Crystal record: MgCdZnO3 (P-3m1)

This crystal was modelled from MgCdZnO3 (P3m1; itself made from Mg2ZnO3 by substitution) by rearranging the Mg and Zn atoms into a pattern of space group P-3m1.

Method
PBEsol: plane-wave DFT (VASP), gave the structure
G0W0@PBEsol: many-body GW (VASP), at the PBEsol geometry
SevenNet-l3i5: machine-learned potential, relaxed for itself
TPSS: meta-GGA DFT (Quantum ESPRESSO), at the PBEsol geometry

Computing times, on virtual CPUs of a shared server
Method | k-points | One run
PBEsol (VASP) | 9×9×2 | not given
TPSS (Quantum ESPRESSO) | 9×9×2 | 7.9 min on 8 CPUs
G0W0@PBEsol (VASP) | 4×4×1 | not given
SevenNet-l3i5 | n/a | 1 s on 1 CPU
One run is the wall time to compute the 12-atom cell from scratch, at fixed geometry with those k-points, plus any analysis of its bands, orbitals and charges, which differs between methods.

The G0W0@PBEsol gap is rough, as its k-mesh is coarse.

Structure
The crystal is trigonal, P-3m1 (No. 164), with a = 3.099 Å, c = 15.409 Å. Its sites are O 2c (0, 0, 0.2473), 2d (2/3, 1/3, 0.0972), 2d (1/3, 2/3, 0.4031); Mg 2d (1/3, 2/3, 0.1714); Zn 2d (2/3, 1/3, 0.3269); Cd 1a (0, 0, 0), 1b (0, 0, 1/2). Mg has 6 O at 2.12 to 2.14 Å; Zn has 6 O at 2.14 to 2.17 Å; Cd has 6 O at 2.33 Å.

Properties
Property | Method and value
Band gap (eV) | PBEsol gives 0.94, G0W0@PBEsol gives 2.26, TPSS gives 1.17
Formation energy (eV/atom) | PBEsol gives −1.725, SevenNet-l3i5 gives −1.641
Volume per atom (Å³) | PBEsol gives 10.68, SevenNet-l3i5 gives 11.10
Bulk modulus (GPa) | PBEsol gives 161, SevenNet-l3i5 gives 149
Harmonic-mean electron mass (m_e) | PBEsol gives 0.201
Harmonic-mean hole mass (m_e) | PBEsol gives 1.15
Shear modulus (GPa) | PBEsol gives 67, SevenNet-l3i5 gives 57

In PBEsol the gap is direct in this ordered cell; the valence edge is mainly O p.

Stability
At 0 K, PBEsol finds no imaginary vibration at the zone centre.